Relaxed structures: CdZn2O3

In CdZn2O3, every Cd atom was replaced by Mg or Sn. Each began in the structure of CdZn2O3, and the atoms and the lattice relaxed within its symmetry.

CdZn2O3 (Immm), unstable to distortion according to a learned potential, relaxed in PBEsol (VASP):
{"group": "Immm", "cell": {"a": 3.093, "b": 4.502, "c": 9.394}, "sites": [["Cd", "2a", 0, 0, 0], ["O", "2d", 0, 0.5, 0], ["O", "4j", 0, 0.5, 0.3152], ["Zn", "4i", 0, 0, 0.3315]]}

SnZn2O3 (Immm), unstable to distortion according to a learned potential, relaxed in PBEsol (VASP):
{"group": "Immm", "cell": {"a": 3.102, "b": 4.701, "c": 9.776}, "sites": [["O", "2d", 0, 0.5, 0], ["O", "4j", 0, 0.5, 0.3017], ["Sn", "2a", 0, 0, 0], ["Zn", "4i", 0, 0, 0.331]]}

MgZn2O3 (Immm), held on the lattice of CdZn2O3, relaxed in PBEsol (VASP):
{"group": "Immm", "cell": {"a": 3.093, "b": 4.502, "c": 9.394}, "sites": [["Mg", "2a", 0, 0, 0], ["O", "2d", 0, 0.5, 0], ["O", "4j", 0, 0.5, 0.3353], ["Zn", "4i", 0, 0, 0.3316]]}
